Relaxed structures: ZnGeO3

In ZnGeO3, every Ge atom was replaced by Si or Sn. Each began in the structure of ZnGeO3, and the atoms and the lattice relaxed within its symmetry.

ZnSnO3 (R-3), held on the lattice of ZnGeO3, relaxed in PBEsol:
{"group": "R-3", "cell": {"a": 4.982, "c": 13.829}, "sites": [["O", "18f", 0.0004, 0.6999, 0.2503], ["Sn", "6c", 0, 0, 0.1468], ["Zn", "6c", 0, 0, 0.3583]]}
